CdPb2ZnO4 (Imm2)

This crystal was modelled from MgSn2ZnO4 (Imm2; itself made from SnO by substitution) by replacing Mg by Cd, then replacing Sn by Pb.

Structure relaxed by r2SCAN+rVV10 in the program VASP. Also run on that structure: the hybrid HSE06 (VASP) and the hybrid r2SCANh (VASP). Relaxed separately: rev-vdW-DF2 (VASP).

Computing times, on virtual CPUs of a shared Intel Xeon server
Method | k-points | One run
r2SCAN+rVV10 (VASP) | 9×9×9 | 6.6 min on 16 CPUs
rev-vdW-DF2 (VASP) | 9×9×9 | 2.7 min on 8 CPUs
r2SCAN (VASP) | 9×9×9 | 17 min on 4 CPUs
r2SCANh (VASP) | 3×3×3 | 5.4 min on 6 CPUs
HSE06 (VASP) | 5×5×5 | 36 min on 16 CPUs
One run is the wall time to compute the 8-atom cell from scratch, at fixed geometry with those k-points, plus any analysis of its bands, orbitals and charges, which differs between methods. Semilocal runs correct the energies, forces and stresses of r2SCANh (VASP) for a coarse k-mesh, and a single run's time leaves them out.

A machine-learned potential finds that this structure, once disturbed, distorts and gains at least 21 meV per atom. The r2SCANh k-mesh misses a band edge, which was reached by a step of 0.44 eV along the r2SCAN+rVV10 bands. Spin-orbit coupling is left out of the properties listed below, though the crystal holds Pb. r2SCANh is a global hybrid on r2SCAN.

The crystal is orthorhombic (Imm2). Its primitive cell in POSCAR format:
CdPb2ZnO4
1.0
-2.8701 2.8977 4.2837
2.8701 -2.8977 4.2837
2.8701 2.8977 -4.2837
O Cd Zn Pb
4 1 1 2
Direct
0.0092 0.4962 0.9902
0.506 0.4962 0.487
0.506 0.0189 0.0098
0.0092 0.0189 0.513
0.6749 0.6749 0
0.7908 0.2908 0.5
0.1188 0.1188 0
0.3852 0.8852 0.5

Zn has 4 O at 2.02 Å; Cd has 4 O at 2.21 Å; Pb has 4 O at 2.32 to 2.35 Å.

Method | Band gap (eV) | Formation energy (eV/atom) | Volume per atom (Å³)
r2SCAN+rVV10 | 1.74 | −1.156 | 17.81
HSE06 | 2.42 | n/a | n/a
rev-vdW-DF2 | 1.31 | −1.094 | 18.55
r2SCANh | 2.46 | n/a | n/a

In r2SCAN+rVV10 the gap is indirect; the valence edge is mainly O p. TASK in the program GPAW has no result, as it didn't converge within the allowed steps.